Relaxed structures: HfAuAgZn

In HfAuAgZn, a fraction x of the Hf atoms was replaced by Zr. Every composition used one cell of 12 atoms with 3 of these sites, and the atoms and the lattice relaxed.

HfAuAgZn (Imm2), relaxed in r2SCAN (our DFT code):
{"group": "Imm2", "cell": {"a": 4.609, "b": 4.611, "c": 6.517}, "sites": [["Ag", "2b", 0, 0.5, 0.7501], ["Au", "2b", 0, 0.5, 0.2499], ["Hf", "2a", 0, 0, 0], ["Zn", "2a", 0, 0, 0.5]]}

HfAuAgZn (Imm2), relaxed in PBEsol (our DFT code):
{"group": "Imm2", "cell": {"a": 4.579, "b": 4.58, "c": 6.48}, "sites": [["Ag", "2b", 0, 0.5, 0.7501], ["Au", "2b", 0, 0.5, 0.2499], ["Hf", "2a", 0, 0, 0], ["Zn", "2a", 0, 0, 0.5]]}

HfAuAgZn (Imm2), relaxed in optPBE-vdW (VASP):
{"group": "Imm2", "cell": {"a": 4.656, "b": 4.657, "c": 6.607}, "sites": [["Ag", "2b", 0, 0.5, 0.7501], ["Au", "2b", 0, 0.5, 0.2499], ["Hf", "2a", 0, 0, 0], ["Zn", "2a", 0, 0, 0.5]]}

Hf2ZrAu3Ag3Zn3 (Imm2), relaxed in PBEsol (our DFT code):
{"group": "Imm2", "cell": {"a": 4.583, "b": 13.753, "c": 6.501}, "sites": [["Ag", "2b", 0, 0.5, 0.2459], ["Ag", "4d", 0, 0.1678, 0.2519], ["Au", "2b", 0, 0.5, 0.7548], ["Au", "4d", 0, 0.1682, 0.7477], ["Hf", "4d", 0, 0.3331, 0.0001], ["Zn", "2a", 0, 0, 0.5002], ["Zn", "4d", 0, 0.3351, 0.4999], ["Zr", "2a", 0, 0, 0.9998]]}

Hf2ZrAu3Ag3Zn3 (Imm2), relaxed in optPBE-vdW (VASP):
{"group": "Imm2", "cell": {"a": 4.663, "b": 13.993, "c": 6.629}, "sites": [["Ag", "2b", 0, 0.5, 0.2454], ["Ag", "4d", 0, 0.168, 0.2522], ["Au", "2b", 0, 0.5, 0.756], ["Au", "4d", 0, 0.1686, 0.7471], ["Hf", "4d", 0, 0.333, 0.0002], ["Zn", "2a", 0, 0, 0.5004], ["Zn", "4d", 0, 0.3356, 0.4998], ["Zr", "2a", 0, 0, 0.9996]]}

HfZr2Au3Ag3Zn3 (Imm2), relaxed in PBEsol (our DFT code):
{"group": "Imm2", "cell": {"a": 4.59, "b": 13.774, "c": 6.513}, "sites": [["Ag", "2a", 0, 0, 0.7461], ["Ag", "4d", 0, 0.3345, 0.7521], ["Au", "2a", 0, 0, 0.2547], ["Au", "4d", 0, 0.3349, 0.2475], ["Hf", "2b", 0, 0.5, 0.9998], ["Zn", "2b", 0, 0.5, 0.5001], ["Zn", "4d", 0, 0.1685, 0.4999], ["Zr", "4d", 0, 0.1664, 0.0001]]}

ZrAuAgZn (Imm2), relaxed in r2SCAN (our DFT code):
{"group": "Imm2", "cell": {"a": 4.634, "b": 4.635, "c": 6.57}, "sites": [["Ag", "2b", 0, 0.5, 0.7501], ["Au", "2b", 0, 0.5, 0.25], ["Zn", "2a", 0, 0, 0.5], ["Zr", "2a", 0, 0, 0]]}

ZrAuAgZn (Imm2), relaxed in PBEsol (our DFT code):
{"group": "Imm2", "cell": {"a": 4.599, "b": 4.6, "c": 6.518}, "sites": [["Ag", "2b", 0, 0.5, 0.7501], ["Au", "2b", 0, 0.5, 0.25], ["Zn", "2a", 0, 0, 0.5], ["Zr", "2a", 0, 0, 0]]}

ZrAuAgZn (Imm2), relaxed in optPBE-vdW (VASP):
{"group": "Imm2", "cell": {"a": 4.689, "b": 4.689, "c": 6.639}, "sites": [["Ag", "2b", 0, 0.5, 0.7501], ["Au", "2b", 0, 0.5, 0.25], ["Zn", "2a", 0, 0, 0.5], ["Zr", "2a", 0, 0, 0]]}
